Relaxed structures: WSiGe

A uniaxial stress strained WSiGe along [0001]. Positive strain is tensile. The atoms and the rest of the lattice relaxed, so that the only stress is the imposed one.

WSiGe (P3212), relaxed in r2SCAN+D3(BJ)-ATM:
{"group": "P3_212", "cell": {"a": 4.674, "c": 6.684}, "sites": [["Ge", "3a", 0.3269, 0.1635, 0], ["Si", "3a", 0.1667, 0.3333, "1/3"], ["W", "3a", 0.0031, 0.5016, 0]]}

WSiGe (P3212), -1.5% uniaxial strain along [0001], relaxed in r2SCAN:
{"group": "P3_212", "cell": {"a": 4.712, "c": 6.599}, "sites": [["Ge", "3a", 0.3264, 0.1632, 0], ["Si", "3a", 0.1667, 0.3334, "1/3"], ["W", "3a", 0.0034, 0.5017, 0]]}

WSiGe (P3212), -1.5% uniaxial strain along [0001], relaxed in PBEsol:
{"group": "P3_212", "cell": {"a": 4.702, "c": 6.589}, "sites": [["Ge", "3a", 0.3271, 0.1635, 0], ["Si", "3a", 0.1668, 0.3335, "1/3"], ["W", "3a", 0.0033, 0.5016, 0]]}

WSiGe (P3212), -1.5% uniaxial strain along [0001], relaxed in r2SCAN+D3(BJ)-ATM:
{"group": "P3_212", "cell": {"a": 4.696, "c": 6.584}, "sites": [["Ge", "3a", 0.1702, 0.3403, "1/3"], ["Si", "3a", 0.0002, 0.5001, 0], ["W", "3a", 0.3367, 0.1684, 0]]}

WSiGe (P3212), -0.75% uniaxial strain along [0001], relaxed in r2SCAN:
{"group": "P3_212", "cell": {"a": 4.701, "c": 6.65}, "sites": [["Ge", "3a", 0.3267, 0.1633, 0], ["Si", "3a", 0.1667, 0.3335, "1/3"], ["W", "3a", 0.0033, 0.5017, 0]]}

WSiGe (P3212), -0.75% uniaxial strain along [0001], relaxed in PBEsol:
{"group": "P3_212", "cell": {"a": 4.691, "c": 6.639}, "sites": [["Ge", "3a", 0.3273, 0.1637, 0], ["Si", "3a", 0.1668, 0.3336, "1/3"], ["W", "3a", 0.0032, 0.5016, 0]]}

WSiGe (P3212), -0.75% uniaxial strain along [0001], relaxed in r2SCAN+D3(BJ)-ATM:
{"group": "P3_212", "cell": {"a": 4.685, "c": 6.634}, "sites": [["Ge", "3a", 0.3266, 0.1633, 0], ["Si", "3a", 0.1666, 0.3333, "1/3"], ["W", "3a", 0.0033, 0.5016, 0]]}

WSiGe (P3212), +0.75% uniaxial strain along [0001], relaxed in r2SCAN:
{"group": "P3_212", "cell": {"a": 4.679, "c": 6.75}, "sites": [["Ge", "3a", 0.3272, 0.1636, 0], ["Si", "3a", 0.1668, 0.3335, "1/3"], ["W", "3a", 0.003, 0.5015, 0]]}

WSiGe (P3212), +0.75% uniaxial strain along [0001], relaxed in PBEsol:
{"group": "P3_212", "cell": {"a": 4.669, "c": 6.74}, "sites": [["Ge", "3a", 0.3278, 0.1639, 0], ["Si", "3a", 0.1668, 0.3336, "1/3"], ["W", "3a", 0.0029, 0.5014, 0]]}

WSiGe (P3212), +0.75% uniaxial strain along [0001], relaxed in r2SCAN+D3(BJ)-ATM:
{"group": "P3_212", "cell": {"a": 4.663, "c": 6.734}, "sites": [["Ge", "3a", 0.3272, 0.1636, 0], ["Si", "3a", 0.1667, 0.3333, "1/3"], ["W", "3a", 0.003, 0.5015, 0]]}

WSiGe (P3212), +1.5% uniaxial strain along [0001], relaxed in r2SCAN:
{"group": "P3_212", "cell": {"a": 4.668, "c": 6.8}, "sites": [["Ge", "3a", 0.3274, 0.1637, 0], ["Si", "3a", 0.1668, 0.3335, "1/3"], ["W", "3a", 0.0029, 0.5014, 0]]}

WSiGe (P3212), +1.5% uniaxial strain along [0001], relaxed in PBEsol:
{"group": "P3_212", "cell": {"a": 4.658, "c": 6.79}, "sites": [["Ge", "3a", 0.328, 0.164, 0], ["Si", "3a", 0.1668, 0.3336, "1/3"], ["W", "3a", 0.0028, 0.5014, 0]]}

WSiGe (P3212), +1.5% uniaxial strain along [0001], relaxed in r2SCAN+D3(BJ)-ATM:
{"group": "P3_212", "cell": {"a": 4.653, "c": 6.784}, "sites": [["Ge", "3a", 0.1696, 0.3393, "1/3"], ["Si", "3a", 0.5, 0, "1/3"], ["W", "3a", 0.3362, 0.1681, 0]]}

WSiGe (P3212), +1.5% uniaxial strain along [0001], other dimensions held, relaxed in r2SCAN:
{"group": "P3_212", "cell": {"a": 4.69, "c": 6.8}, "sites": [["Ge", "3a", 0.3273, 0.1637, 0], ["Si", "3a", 0.1669, 0.3338, "1/3"], ["W", "3a", 0.003, 0.5015, 0]]}

WSiGe (P3212), +1.5% uniaxial strain along [0001], other dimensions held, relaxed in PBEsol:
{"group": "P3_212", "cell": {"a": 4.68, "c": 6.79}, "sites": [["Ge", "3a", 0.328, 0.164, 0], ["Si", "3a", 0.1669, 0.3339, "1/3"], ["W", "3a", 0.0029, 0.5014, 0]]}

WSiGe (P3212), +1.5% uniaxial strain along [0001], other dimensions held, relaxed in r2SCAN+D3(BJ)-ATM:
{"group": "P3_212", "cell": {"a": 4.674, "c": 6.784}, "sites": [["Ge", "3a", 0.3273, 0.1637, 0], ["Si", "3a", 0.1668, 0.3336, "1/3"], ["W", "3a", 0.003, 0.5015, 0]]}
